Relaxed structures: ZrSnSSe3

A uniaxial stress strained a sheet of ZrSnSSe3 along a shortest lattice vector. Positive strain is tensile. The atoms and the rest of the lattice relaxed, so that the only stress is the imposed one.

A sheet of ZrSnSSe3, relaxed in PBE (VASP):
6
Lattice="0 -6.6962 0 3.7584 0 0 0 0 16.1892" pbc="T T F"
Se 1.879 -5.435 6.496
Se 0 -2.364 6.535
Sn 0 -0.047 7.948
Zr 1.879 -3.298 8.322
S 1.879 -1.07 9.503
Se 0 -4.527 9.765

A sheet of ZrSnSSe3, +1.2% uniaxial strain along a shortest lattice vector, relaxed in PBE (VASP):
6
Lattice="0 -6.6742 0 3.8033 0 0 0 0 16.1892" pbc="T T F"
Se 1.902 -5.415 6.496
Se 0 -2.362 6.547
Sn 0 -0.041 7.944
Zr 1.902 -3.289 8.328
S 1.902 -1.065 9.494
Se 0 -4.514 9.759

A sheet of ZrSnSSe3, +2.4% uniaxial strain along a shortest lattice vector, relaxed in PBE (VASP):
6
Lattice="0 -6.6283 0 3.8484 0 0 0 0 16.1892" pbc="T T F"
Se 1.924 -5.381 6.487
Se 0 -2.355 6.561
Sn 0 -0.028 7.94
Zr 1.924 -3.267 8.336
S 1.924 -1.053 9.489
Se 0 -4.488 9.756

A sheet of ZrSnSSe3, +3.6% uniaxial strain along a shortest lattice vector, relaxed in PBE (VASP):
6
Lattice="0 -6.5949 0 3.8935 0 0 0 0 16.1892" pbc="T T F"
Se 1.947 -5.354 6.483
Se 0 -2.349 6.573
Sn 0 -0.018 7.937
Zr 1.947 -3.25 8.342
S 1.947 -1.047 9.485
Se 0 -4.469 9.75

A sheet of ZrSnSSe3, +3.6% uniaxial strain along a shortest lattice vector, other dimensions held, relaxed in PBE (VASP):
6
Lattice="0 -6.6965 0 3.8935 0 0 0 0 16.1892" pbc="T T F"
Se 1.947 -5.439 6.503
Se 0 -2.378 6.579
Sn 0 -0.028 7.937
Zr 1.947 -3.293 8.342
S 1.947 -1.069 9.473
Se 0 -4.534 9.733
